Relaxed structures: Sn7S2Se2Te3

Biaxial strain was applied to Sn7S2Se2Te3 in the (0001) plane. Positive strain is tensile. Indices refer to the conventional cell of the ordered crystal (R-3m). The atoms and the rest of the lattice relaxed, so that the only stress is the imposed one.

Sn7S2Se2Te3 (R-3m), relaxed in SG4 (VASP):
{"group": "R-3m", "cell": {"a": 4.258, "c": 72.152}, "sites": [["S", "6c", 0, 0, 0.3543], ["Se", "6c", 0, 0, 0.2158], ["Sn", "3a", 0, 0, 0], ["Sn", "6c", 0, 0, 0.1404], ["Sn", "6c", 0, 0, 0.2915], ["Sn", "6c", 0, 0, 0.4278], ["Te", "3b", 0, 0, 0.5], ["Te", "6c", 0, 0, 0.0682]]}

Sn7S2Se2Te3 (R-3m), -2.4% biaxial strain in the (0001) plane, relaxed in r2SCAN (VASP):
{"group": "R-3m", "cell": {"a": 4.224, "c": 75.616}, "sites": [["S", "6c", 0, 0, 0.3546], ["Se", "6c", 0, 0, 0.2157], ["Sn", "3a", 0, 0, 0], ["Sn", "6c", 0, 0, 0.1406], ["Sn", "6c", 0, 0, 0.2908], ["Sn", "6c", 0, 0, 0.4279], ["Te", "3b", 0, 0, 0.5], ["Te", "6c", 0, 0, 0.0686]]}

Sn7S2Se2Te3 (R-3m), -2.4% biaxial strain in the (0001) plane, relaxed in PBEsol (VASP):
{"group": "R-3m", "cell": {"a": 4.173, "c": 74.783}, "sites": [["S", "6c", 0, 0, 0.3545], ["Se", "6c", 0, 0, 0.2157], ["Sn", "3a", 0, 0, 0], ["Sn", "6c", 0, 0, 0.1405], ["Sn", "6c", 0, 0, 0.2911], ["Sn", "6c", 0, 0, 0.4278], ["Te", "3b", 0, 0, 0.5], ["Te", "6c", 0, 0, 0.0684]]}

Sn7S2Se2Te3 (R-3m), -2.4% biaxial strain in the (0001) plane, relaxed in SG4 (VASP):
{"group": "R-3m", "cell": {"a": 4.156, "c": 74.407}, "sites": [["S", "6c", 0, 0, 0.3544], ["Se", "6c", 0, 0, 0.2158], ["Sn", "3a", 0, 0, 0], ["Sn", "6c", 0, 0, 0.1405], ["Sn", "6c", 0, 0, 0.2913], ["Sn", "6c", 0, 0, 0.4277], ["Te", "3b", 0, 0, 0.5], ["Te", "6c", 0, 0, 0.0682]]}

Sn7S2Se2Te3 (R-3m), -1.2% biaxial strain in the (0001) plane, relaxed in r2SCAN (VASP):
{"group": "R-3m", "cell": {"a": 4.276, "c": 74.625}, "sites": [["S", "6c", 0, 0, 0.3546], ["Se", "6c", 0, 0, 0.2157], ["Sn", "3a", 0, 0, 0], ["Sn", "6c", 0, 0, 0.1406], ["Sn", "6c", 0, 0, 0.2909], ["Sn", "6c", 0, 0, 0.4279], ["Te", "3b", 0, 0, 0.5], ["Te", "6c", 0, 0, 0.0685]]}

Sn7S2Se2Te3 (R-3m), -1.2% biaxial strain in the (0001) plane, relaxed in PBEsol (VASP):
{"group": "R-3m", "cell": {"a": 4.224, "c": 73.714}, "sites": [["S", "6c", 0, 0, 0.3545], ["Se", "6c", 0, 0, 0.2157], ["Sn", "3a", 0, 0, 0], ["Sn", "6c", 0, 0, 0.1405], ["Sn", "6c", 0, 0, 0.2912], ["Sn", "6c", 0, 0, 0.4279], ["Te", "3b", 0, 0, 0.5], ["Te", "6c", 0, 0, 0.0684]]}

Sn7S2Se2Te3 (R-3m), -1.2% biaxial strain in the (0001) plane, relaxed in SG4 (VASP):
{"group": "R-3m", "cell": {"a": 4.207, "c": 73.261}, "sites": [["S", "6c", 0, 0, 0.3544], ["Se", "6c", 0, 0, 0.2158], ["Sn", "3a", 0, 0, 0], ["Sn", "6c", 0, 0, 0.1404], ["Sn", "6c", 0, 0, 0.2914], ["Sn", "6c", 0, 0, 0.4278], ["Te", "3b", 0, 0, 0.5], ["Te", "6c", 0, 0, 0.0682]]}

Sn7S2Se2Te3 (R-3m), +1.2% biaxial strain in the (0001) plane, relaxed in r2SCAN (VASP):
{"group": "R-3m", "cell": {"a": 4.38, "c": 72.723}, "sites": [["S", "6c", 0, 0, 0.3546], ["Se", "6c", 0, 0, 0.2157], ["Sn", "3a", 0, 0, 0], ["Sn", "6c", 0, 0, 0.1405], ["Sn", "6c", 0, 0, 0.2911], ["Sn", "6c", 0, 0, 0.4279], ["Te", "3b", 0, 0, 0.5], ["Te", "6c", 0, 0, 0.0685]]}

Sn7S2Se2Te3 (R-3m), +1.2% biaxial strain in the (0001) plane, relaxed in PBEsol (VASP):
{"group": "R-3m", "cell": {"a": 4.326, "c": 71.68}, "sites": [["S", "6c", 0, 0, 0.3544], ["Se", "6c", 0, 0, 0.2158], ["Sn", "3a", 0, 0, 0], ["Sn", "6c", 0, 0, 0.1404], ["Sn", "6c", 0, 0, 0.2914], ["Sn", "6c", 0, 0, 0.4279], ["Te", "3b", 0, 0, 0.5], ["Te", "6c", 0, 0, 0.0683]]}

Sn7S2Se2Te3 (R-3m), +1.2% biaxial strain in the (0001) plane, relaxed in SG4 (VASP):
{"group": "R-3m", "cell": {"a": 4.309, "c": 71.117}, "sites": [["S", "6c", 0, 0, 0.3543], ["Se", "6c", 0, 0, 0.2159], ["Sn", "3a", 0, 0, 0], ["Sn", "6c", 0, 0, 0.1403], ["Sn", "6c", 0, 0, "7/24"], ["Sn", "6c", 0, 0, 0.4278], ["Te", "3b", 0, 0, 0.5], ["Te", "6c", 0, 0, 0.0681]]}

Sn7S2Se2Te3 (R-3m), +2.4% biaxial strain in the (0001) plane, relaxed in r2SCAN (VASP):
{"group": "R-3m", "cell": {"a": 4.432, "c": 71.807}, "sites": [["S", "6c", 0, 0, 0.3545], ["Se", "6c", 0, 0, 0.2157], ["Sn", "3a", 0, 0, 0], ["Sn", "6c", 0, 0, 0.1404], ["Sn", "6c", 0, 0, 0.2912], ["Sn", "6c", 0, 0, 0.4279], ["Te", "3b", 0, 0, 0.5], ["Te", "6c", 0, 0, 0.0684]]}

Sn7S2Se2Te3 (R-3m), +2.4% biaxial strain in the (0001) plane, relaxed in PBEsol (VASP):
{"group": "R-3m", "cell": {"a": 4.378, "c": 70.706}, "sites": [["S", "6c", 0, 0, 0.3544], ["Se", "6c", 0, 0, 0.2158], ["Sn", "3a", 0, 0, 0], ["Sn", "6c", 0, 0, 0.1403], ["Sn", "6c", 0, 0, 0.2916], ["Sn", "6c", 0, 0, 0.4279], ["Te", "3b", 0, 0, 0.5], ["Te", "6c", 0, 0, 0.0682]]}

Sn7S2Se2Te3 (R-3m), +2.4% biaxial strain in the (0001) plane, relaxed in SG4 (VASP):
{"group": "R-3m", "cell": {"a": 4.36, "c": 70.08}, "sites": [["S", "6c", 0, 0, 0.3542], ["Se", "6c", 0, 0, 0.2159], ["Sn", "3a", 0, 0, 0], ["Sn", "6c", 0, 0, 0.1402], ["Sn", "6c", 0, 0, 0.2918], ["Sn", "6c", 0, 0, 0.4278], ["Te", "3b", 0, 0, 0.5], ["Te", "6c", 0, 0, 0.0681]]}

Sn7S2Se2Te3 (R-3m), +2.4% biaxial strain in the (0001) plane, other dimensions held, relaxed in r2SCAN (VASP):
{"group": "R-3m", "cell": {"a": 4.432, "c": 73.632}, "sites": [["S", "6c", 0, 0, 0.3546], ["Se", "6c", 0, 0, 0.2157], ["Sn", "3a", 0, 0, 0], ["Sn", "6c", 0, 0, 0.1405], ["Sn", "6c", 0, 0, 0.291], ["Sn", "6c", 0, 0, 0.4279], ["Te", "3b", 0, 0, 0.5], ["Te", "6c", 0, 0, 0.0686]]}

Sn7S2Se2Te3 (R-3m), +2.4% biaxial strain in the (0001) plane, other dimensions held, relaxed in PBEsol (VASP):
{"group": "R-3m", "cell": {"a": 4.378, "c": 72.654}, "sites": [["S", "6c", 0, 0, 0.3545], ["Se", "6c", 0, 0, 0.2157], ["Sn", "3a", 0, 0, 0], ["Sn", "6c", 0, 0, 0.1404], ["Sn", "6c", 0, 0, 0.2913], ["Sn", "6c", 0, 0, 0.4279], ["Te", "3b", 0, 0, 0.5], ["Te", "6c", 0, 0, 0.0684]]}

Sn7S2Se2Te3 (R-3m), +2.4% biaxial strain in the (0001) plane, other dimensions held, relaxed in SG4 (VASP):
{"group": "R-3m", "cell": {"a": 4.36, "c": 72.154}, "sites": [["S", "6c", 0, 0, 0.3544], ["Se", "6c", 0, 0, 0.2158], ["Sn", "3a", 0, 0, 0], ["Sn", "6c", 0, 0, 0.1403], ["Sn", "6c", 0, 0, 0.2915], ["Sn", "6c", 0, 0, 0.4279], ["Te", "3b", 0, 0, 0.5], ["Te", "6c", 0, 0, 0.0683]]}
